Relaxed structures: LaEr2In

In LaEr2In, every In atom was replaced by Al, Ga or Tl. Each began in the structure of LaEr2In, and the atoms and the lattice relaxed within its symmetry.

LaEr2Al (P4/mmm), spin-polarized, relaxed in r2SCAN:
{"group": "P4/mmm", "cell": {"a": 3.538, "c": 9.184}, "sites": [["Al", "1b", 0, 0, 0.5], ["Er", "2h", 0.5, 0.5, 0.3021], ["La", "1a", 0, 0, 0]]}

LaEr2Ga (P4/mmm), spin-polarized, relaxed in r2SCAN:
{"group": "P4/mmm", "cell": {"a": 3.536, "c": 9.124}, "sites": [["Er", "2h", 0.5, 0.5, 0.3075], ["Ga", "1b", 0, 0, 0.5], ["La", "1a", 0, 0, 0]]}

LaEr2Al (P4/mmm), held on the lattice of LaEr2In, spin-polarized, relaxed in PBEsol:
{"group": "P4/mmm", "cell": {"a": 3.582, "c": 9.305}, "sites": [["Al", "1b", 0, 0, 0.5], ["Er", "2h", 0.5, 0.5, 0.3009], ["La", "1a", 0, 0, 0]]}

LaEr2Al (P4/mmm), held on the lattice of LaEr2In, spin-polarized, relaxed in r2SCAN:
{"group": "P4/mmm", "cell": {"a": 3.64, "c": 9.296}, "sites": [["Al", "1b", 0, 0, 0.5], ["Er", "2h", 0.5, 0.5, 0.3055], ["La", "1a", 0, 0, 0]]}
